Relaxed structures: Ge7Si

Shear strain was applied to Ge7Si between [0001] and [1-100]. The strain is the decrease of the right angle between them, in hundredths of a radian. Indices refer to the conventional cell of the ordered crystal (R3). On the cubic axes of the simpler crystal in which Si and Ge aren't told apart, [0001] is of the type <111> and [1-100] is of the type <211>. Only the atoms relaxed in the strained cells.

Ge7Si (R3), +0.75% shear strain between [0001] and [1-100], relaxed in LDA (GPAW):
8
Lattice="1.9886 2.7981 -4.8335 1.9886 2.7981 4.8335 1.9572 -5.5739 0" pbc="T T T"
Ge 4.534 -0.255 -2.419
Ge 1.416 1.96 -1.393
Ge 1.397 -2.172 -0.995
Si 1.767 0.008 0
Ge 4.142 0.014 0
Ge 4.546 2.245 0.968
Ge 4.527 -1.941 1.45
Ge 1.409 0.229 2.388

Ge7Si (R3), +1.5% shear strain between [0001] and [1-100], relaxed in LDA (GPAW):
8
Lattice="1.999 2.8055 -4.8335 1.999 2.8055 4.8335 1.9363 -5.5664 0" pbc="T T T"
Ge 4.532 -0.234 -2.42
Ge 1.425 1.967 -1.396
Ge 1.386 -2.164 -0.992
Si 1.767 0.016 0
Ge 4.142 0.028 0
Ge 4.557 2.259 0.966
Ge 4.518 -1.925 1.454
Ge 1.411 0.232 2.389

Ge7Si (R3), +2.25% shear strain between [0001] and [1-100], relaxed in LDA (GPAW):
8
Lattice="2.0095 2.8129 -4.8335 2.0095 2.8129 4.8335 1.9154 -5.559 0" pbc="T T T"
Ge 4.531 -0.214 -2.421
Ge 1.434 1.974 -1.399
Ge 1.375 -2.156 -0.99
Si 1.766 0.024 0
Ge 4.143 0.042 0
Ge 4.567 2.273 0.963
Ge 4.509 -1.91 1.457
Ge 1.412 0.234 2.39
